Sn5S2Se2Te (R-3m)

This crystal was built from Ge5S2Se2Te (R-3m; itself made from GeSe by substitution) by replacing Ge by Sn.

VASP relaxed the cell in PBEsol, with PBE PAW potentials (S, Se, Sn_d, Te), a 500 eV cutoff, Gaussian smearing of 0.1 eV. A copy was also relaxed with the machine-learned potential PET-OMat-S.

Computing times, on virtual CPUs of a shared server
Method | k-points | One run
PBEsol (VASP) | 9×9×9 | 3.2 min on 6 CPUs
PET-OMat-S | n/a | under 1 s on 1 CPU
One run is the wall time to compute the 10-atom cell from scratch, at fixed geometry with those k-points, plus any analysis of its bands, orbitals and charges, which differs between methods.

A machine-learned potential finds that this structure, once disturbed, distorts and gains at least 5 meV per atom. The formation energy's elemental references include the S8 molecule.

The crystal is trigonal (R-3m). Its primitive cell in extended XYZ format, in Å:
10
Lattice="-4.2012 0 0 2.1006 -3.6384 0 2.1006 1.2128 17.0715" pbc="T T T"
S 0 0 15.49
S 0 -2.426 1.582
Sn 0 0 0
Sn 2.101 -1.213 13.92
Sn 0 0 10.484
Sn 0 -2.426 6.588
Sn -2.101 -1.213 3.151
Se 0 -2.426 12.194
Se 0 0 4.878
Te 2.101 -1.213 8.536

Method | Formation energy (eV/atom) | Volume per atom (Å³) | Bulk modulus (GPa)
PBEsol | −0.410 | 26.09 | n/a
PET-OMat-S | −0.395 | 27.52 | 48

It has no band gap in PBEsol.

At 0 K, PET-OMat-S finds it unstable, with imaginary vibration at the zone centre (down to 49i cm⁻¹).